Mn2HgCd (Fm-3m)

This crystal was built from Mn2HgZn (Fm-3m; itself made from MnZn by substitution) by replacing Zn by Cd.

Method
We optimised the atoms and lattice with plane-wave PBE in Quantum ESPRESSO, keeping the symmetry. For comparison we relaxed it with the machine-learned potential PET-OMat-S.

Computing times, on virtual CPUs of a shared server
Method | k-points | One run
PBE (Quantum ESPRESSO) | 11×11×11 | 2.5 min on 6 CPUs
PET-OMat-S | n/a | under 1 s on 1 CPU
One run is the wall time to compute the 4-atom cell from scratch, at fixed geometry with those k-points, plus any analysis of its bands, orbitals and charges, which differs between methods.

The density of states is a broadened average over interpolated bands, and can be 20% or more from the value at the Fermi level itself. The formation energy's elemental references include antiferromagnetic fcc Mn. The Fermi velocity is from interpolated bands, which at times puts it 10 to 20% too low. Bulk Mn2HgCd was computed with one antiparallel order, which can lower its symmetry. At its relaxed geometry under PBE, the parallel order ends about 95 meV per magnetic atom higher, and no other order was tried.

Structure
The crystal is cubic (Fm-3m). Its primitive cell in extended XYZ format, in Å:
4
Lattice="0 3.2856 3.2856 3.2856 0 3.2856 3.2856 3.2856 0" pbc="T T T"
Mn 4.928 4.928 4.928
Mn 1.643 1.643 1.643
Cd 3.286 3.286 3.286
Hg 0 0 0

Stability
At 0 K, PET-OMat-S finds no imaginary vibration in a supercell of 32 atoms. In PBE it is unstable against its elements.

Properties
Formation energy (eV/atom): PBE gives 0.259, PET-OMat-S gives 0.292
Volume per atom (Å³): PBE gives 17.73, PET-OMat-S gives 18.20
Bulk modulus (GPa): PET-OMat-S gives 77
Density of states at E_F (states/eV per atom): PBE gives 0.56
Mean Fermi velocity (10⁵ m/s): PBE gives 4.2

It has no band gap in PBE, and the states at the Fermi level are mainly Mn d.